Relaxed structures: SrSnO3

Films of SrSnO3 with (001) faces were cut to different thicknesses. Each has the bulk's composition, and bare surfaces. The in-plane lattice was held at the bulk's, and all atoms relaxed.

The (001) surface of SrSnO3 (Pnma), 5.8 Å film, relaxed in PBE (VASP):
20
Lattice="5.8184 0 0 0 8.1912 0 0 0 18.3604" pbc="T T F"
O 1.406 0 6.72
O 1.406 4.096 6.72
Sr 0.155 2.048 7.3
Sr 0.154 6.143 7.3
Sn 2.706 0 8.192
O 4.728 0 8.228
Sn 2.706 4.096 8.192
O 4.728 4.096 8.228
O 2.642 2.048 8.419
O 2.642 6.143 8.419
O 5.551 2.048 9.941
O 5.551 6.143 9.941
O 1.819 0 10.133
O 1.819 4.096 10.133
Sn 5.615 0 10.169
Sn 5.615 4.096 10.169
Sr 3.064 2.048 11.06
Sr 3.064 6.143 11.06
O 4.316 0 11.641
O 4.316 4.096 11.641

The (001) surface of SrSnO3 (Pnma), 8.7 Å film, relaxed in PBE (VASP):
30
Lattice="5.8184 0 0 0 8.1912 0 0 0 21.2532" pbc="T T F"
O 1.166 4.174 6.723
O 1.166 8.113 6.723
O 3.212 2.048 7.232
Sr 5.804 2.048 7.32
Sr 5.782 6.143 7.608
Sn 2.789 0.074 7.824
Sn 2.789 4.022 7.824
O 3.195 6.143 7.927
O 4.639 0.235 8.814
O 4.639 3.86 8.814
O 1.767 0.292 9.599
O 1.767 3.803 9.599
O 0.202 6.143 10.169
Sr 2.744 6.143 10.518
Sn 0 0 10.627
Sn 0 4.096 10.627
Sr 3.075 2.048 10.735
O 5.616 2.048 11.084
O 4.051 4.388 11.654
O 4.051 7.899 11.654
O 1.179 4.331 12.44
O 1.179 7.956 12.44
O 2.624 2.048 13.326
Sn 3.029 4.169 13.429
Sn 3.029 8.117 13.429
Sr 0.037 2.048 13.645
Sr 0.014 6.143 13.933
O 2.606 6.143 14.021
O 4.652 0.078 14.53
O 4.652 4.017 14.53

The (001) surface of SrSnO3 (Pnma), 11.6 Å film, relaxed in PBE (VASP):
40
Lattice="5.8184 0 0 0 8.1912 0 0 0 24.1459" pbc="T T F"
O 1.128 4.178 6.721
O 1.128 8.109 6.721
O 3.166 2.048 7.243
Sr 5.771 2.048 7.298
Sr 5.752 6.143 7.607
Sn 2.753 0.059 7.825
Sn 2.753 4.037 7.825
O 3.187 6.143 7.924
O 4.605 0.256 8.823
O 4.605 3.84 8.823
O 1.767 0.258 9.603
O 1.767 3.837 9.603
O 0.137 6.143 10.161
Sn 5.788 4.1 10.592
Sn 5.788 8.187 10.592
Sr 3.114 2.048 10.675
Sr 2.723 6.143 10.652
O 5.659 2.048 11.007
O 4.115 4.399 11.808
O 4.115 7.887 11.808
O 1.205 4.399 12.338
O 1.205 7.887 12.338
O 2.749 2.048 13.139
Sr 0.204 2.048 13.471
Sr 5.632 6.143 13.494
Sn 2.878 4.1 13.554
Sn 2.878 8.187 13.554
O 3.046 6.143 13.985
O 4.677 0.258 14.543
O 4.677 3.837 14.543
O 1.696 0.256 15.323
O 1.696 3.84 15.323
O 0.278 6.143 16.222
Sn 5.662 0.059 16.321
Sn 5.662 4.037 16.321
Sr 2.843 6.143 16.539
Sr 2.862 2.048 16.848
O 0.257 2.048 16.903
O 4.037 4.178 17.425
O 4.037 8.109 17.425
